Computed properties of PdNiAuSn (I-4m2)

PdNiAuSn was built from PdNiCuSn (I-4m2) by replacing Cu by Au.

Method
The geometry is from PBEsol (our DFT code, 420 eV cutoff) under symmetry constraints. Values from the machine-learned potential SevenNet-0 follow a separate relaxation.

Computing times, on virtual CPUs of a shared AMD EPYC server
Method | k-points | One run
PBEsol (our DFT code) | 13×13×13 | 54 s on 1 CPU
mBEEF (VASP) | 13×13×13 | not given
revTPSS (VASP) | 13×13×13 | not given
HSE06 (our DFT code) | 11×11×11 | 52 s on 8 CPUs
HSEsol (our DFT code) | 11×11×11 | 60 s on 8 CPUs
SevenNet-0 | n/a | under 1 s on 1 CPU
One run is the wall time to compute the 4-atom cell from scratch, at fixed geometry with those k-points, plus any analysis of its bands, orbitals and charges, which differs between methods.

The properties listed below are for a state with no moment on Ni. The plasma energy is the unscreened one, from the bands' slopes on the Fermi surface, which was sampled on a fine grid of its own, and not on the k-mesh. It is not the plasmon's energy, which is shifted by transitions between bands. Among metals that have been measured, Drude fits to optical data mostly come within 10% of such values for simple and noble metals. They are up to about 40% lower for transition metals and their compounds, and lower still for strongly correlated ones. The mean over directions is a root mean square. Spin-orbit coupling can matter with Au: in tests on metals with 5d elements, it lowered the plasma energy by 5% typically and 17% at most. The product ρλ of resistivity and mean free path follows from the Fermi surface alone, which was sampled on a fine grid of its own, and not on the k-mesh. It assumes one mean free path λ for all electrons, and gives neither ρ nor λ by itself. The smaller it is, the less resistivity a thin film's or wire's surfaces add. As a guide to real films it is rough: among metals that have been measured, fits to resistivity against thickness match it for some, and are larger for most, at times tenfold. The mean over directions is a harmonic one. Spin-orbit coupling can matter with Au: in tests on W and Pt, it raised ρλ by 10 to 25%.

Properties
Method | Formation energy (eV/atom) | Volume per atom (Å³) | Drude plasma energy (mean over directions), in eV | Resistivity times mean free path, ρλ (mean over directions), in 10⁻¹⁶ Ω m²
PBEsol | −0.242 | 15.45 | 6.53 | 8.15
SevenNet-0 | −0.238 | 16.29 | n/a | n/a

It has no band gap in PBEsol. It has none in HSE06 or HSEsol either.

Stability
At 0 K, PBEsol finds an imaginary vibration in a supercell of 864 atoms, which may only come from too few k-points.

Structure
The crystal is tetragonal (I-4m2). Its primitive cell in extended XYZ format, in Å:
4
Lattice="-2.0868 2.0868 3.5485 2.0868 -2.0868 3.5485 2.0868 2.0868 -3.5485" pbc="T T T"
Ni 0 0 0
Au 2.087 0 1.774
Pd 0 0 3.548
Sn 0 2.087 1.774